Crystal record: RuRhAl (I4mm)

RuRhAl was modelled from RuCuAl (I4mm; itself made from RuAl2 by substitution) by replacing Cu by Rh.

Method
PBE: plane-wave DFT (VASP), gave the structure
PET-OMat-S: machine-learned potential, relaxed for itself

Computing times, on virtual CPUs of a shared server
Method | k-points | Work | Runs | Total CPU time
PBE (VASP) | 13×13×13 | 4 cells of 3 atoms, relaxed | 22 | 12 min
LAK (VASP) | 13×13×13 | 4 cells of 3 atoms, fixed geometry | 4 | 26 min
PET-OMat-S | n/a | 4 cells of 3 atoms, relaxed, some with phonons and elastic constants | 98 | 0.4 min
This crystal was computed as one of a series. A total includes any relaxation, mostly from another method's geometry, and further runs for band edges, spin states, other properties or references, whose cells and meshes can differ.

The Fermi velocity is from interpolated bands, which at times puts it 10 to 20% too low. The density of states is a broadened average over interpolated bands, and can be 20% or more from the value at the Fermi level itself.

Structure
The crystal is tetragonal (I4mm). Its primitive cell in POSCAR format:
RuRhAl
1.0
0 -2.8864 0
-2.8864 0 0
1.4432 -1.4432 -4.9679
Al Rh Ru
1 1 1
Direct
0.3328 0.6672 0.3344
0.6763 0.3237 0.6475
0.991 0.009 0.0181

Properties
Property | PBE | PET-OMat-S
Formation energy (eV/atom) | −0.405 | −0.404
Volume per atom (Å³) | 13.80 | 13.81
Bulk modulus (GPa) | n/a | 207
Density of states at E_F (states/eV per atom) | 1.38 | n/a
Mean Fermi velocity (10⁵ m/s) | 2.5 | n/a

It has no band gap in PBE, and the states at the Fermi level are mainly Ru d and Rh d.

Stability
At 0 K, PET-OMat-S finds no imaginary vibration in a supercell of 24 atoms.